Relaxed structures: W2CoNi

In W2CoNi at 6 GPa, every W atom was replaced by Mn, Ru or Pd. Each began in the structure of W2CoNi, and the atoms and the lattice relaxed at 6 GPa within its symmetry.

Mn2CoNi (Fm-3m), at 6 GPa, spin-polarized, relaxed in PBEsol (GPAW):
{"group": "Fm-3m", "cell": {"a": 5.656}, "sites": [["Co", "4b", 0, 0, 0.5], ["Mn", "8c", 0.25, 0.25, 0.25], ["Ni", "4a", 0, 0, 0]]}

Pd2CoNi (Fm-3m), at 6 GPa, spin-polarized, relaxed in PBEsol (GPAW):
{"group": "Fm-3m", "cell": {"a": 5.844}, "sites": [["Co", "4b", 0, 0, 0.5], ["Ni", "4a", 0, 0, 0], ["Pd", "8c", 0.25, 0.25, 0.25]]}
